Relaxed structures: MoTe2

One point defect at a time was put into strained MoTe2: Mo vacancy; Mo-on-Te antisite; F interstitial. The perfect cell has 24 atoms. Its lattice was held, and the atoms relaxed.

A neutral Mo vacancy in MoTe2 (P63/mmc), under +2% of biaxial strain in the (0001) plane, 24-atom cell, relaxed in rev-vdW-DF2 (VASP):
{"group": "P-6m2", "cell": {"a": 7.209, "c": 13.926}, "sites": [["Mo", "1d", "1/3", "2/3", 0.5], ["Mo", "3j", 0.1716, 0.3432, 0], ["Mo", "3k", 0.3333, 0.1667, 0.5], ["Te", "2h", "1/3", "2/3", 0.132], ["Te", "2i", "2/3", "1/3", 0.3714], ["Te", "6n", 0.1666, 0.3331, 0.3713], ["Te", "6n", 0.3368, 0.1684, 0.1255]]}

A neutral Mo-on-Te antisite in MoTe2 (P63/mmc), under +2% of biaxial strain in the (0001) plane, 24-atom cell, spin-polarized, relaxed in rev-vdW-DF2 (VASP):
{"group": "P3m1", "cell": {"a": 7.209, "c": 13.926}, "sites": [["Mo", "1a", 0, 0, 0.2495], ["Mo", "1a", 0, 0, 0.6377], ["Mo", "1c", "2/3", "1/3", 0.745], ["Mo", "3d", 0.1566, 0.3132, 0.7443], ["Mo", "3d", 0.5008, 0.0016, 0.2524], ["Te", "1a", 0, 0, 0.8863], ["Te", "1c", "2/3", "1/3", 0.1228], ["Te", "1c", "2/3", "1/3", 0.3812], ["Te", "3d", 0.0007, 0.5004, 0.6178], ["Te", "3d", 0.1648, 0.3297, 0.3798], ["Te", "3d", 0.1679, 0.3358, 0.1228], ["Te", "3d", 0.5012, 0.0023, 0.8753]]}

A neutral F interstitial in MoTe2 (P63/mmc), under +2% of biaxial strain in the (0001) plane, 24-atom cell, relaxed in rev-vdW-DF2 (VASP) (doubtful):
{"group": "P3m1", "cell": {"a": 7.209, "c": 13.926}, "sites": [["F", "1b", "1/3", "2/3", 0.4886], ["Mo", "1a", 0, 0, 0.7556], ["Mo", "1b", "1/3", "2/3", 0.2328], ["Mo", "3d", 0.3341, 0.1671, 0.232], ["Mo", "3d", 0.504, 0.008, 0.7586], ["Te", "1a", 0, 0, 0.1055], ["Te", "1a", 0, 0, 0.3614], ["Te", "1b", "1/3", "2/3", 0.6441], ["Te", "1b", "1/3", "2/3", 0.8845], ["Te", "3d", 0.0007, 0.5004, 0.1053], ["Te", "3d", 0.3313, 0.1657, 0.8862], ["Te", "3d", 0.3346, 0.1673, 0.6266], ["Te", "3d", 0.5019, 0.0037, 0.3601]]}
